Trigonal OsCoNiSi6 from first principles

OsCoNiSi6 was derived from RuCoNiSi6 (P3m1; itself made from NiSi2 by substitution) by replacing Ru by Os.

The geometry is from PBEsol (VASP, 450 eV cutoff) under symmetry constraints. Values from the machine-learned potential MACE-MPA-0 follow a separate relaxation.

Computing times, on virtual CPUs of a shared server
Method | k-points | One run
PBEsol (VASP) | 9×9×3 | 94 s on 1 CPU
MACE-MPA-0 | n/a | under 1 s on 1 CPU
One run is the wall time to compute the 9-atom cell from scratch, at fixed geometry with those k-points, plus any analysis of its bands, orbitals and charges, which differs between methods.

A machine-learned potential finds that this structure, once disturbed, distorts and gains at least 15 meV per atom. The density of states is a broadened average over interpolated bands, and can be 20% or more from the value at the Fermi level itself. The properties listed below are for a state with no moment on Co or Ni.

data_OsCoNiSi6
_symmetry_space_group_name_H-M 'P3m1'
_symmetry_Int_Tables_number 156
_cell_length_a 3.838
_cell_length_b 3.838
_cell_length_c 9.562
_cell_angle_alpha 90
_cell_angle_beta 90
_cell_angle_gamma 120
loop_
_atom_site_label
_atom_site_fract_x
_atom_site_fract_y
_atom_site_fract_z
Si1 0.6667 0.3333 0.0729
Si2 0 0 0.2363
Si3 0.3333 0.6667 0.4397
Si4 0.6667 0.3333 0.595
Si5 0 0 0.7445
Si6 0.3333 0.6667 0.913
Co1 0.3333 0.6667 0.6767
Ni1 0 0 0.991
Os1 0.6667 0.3333 0.3308

At 0 K, MACE-MPA-0 finds it unstable, with imaginary vibration in a supercell of 36 atoms (down to 70i cm⁻¹).

Property | PBEsol | MACE-MPA-0
Formation energy (eV/atom) | −0.419 | −0.351
Volume per atom (Å³) | 13.55 | 13.89
Bulk modulus (GPa) | n/a | 171
Density of states at E_F (states/eV per atom) | 0.36 | n/a

It has no band gap in PBEsol.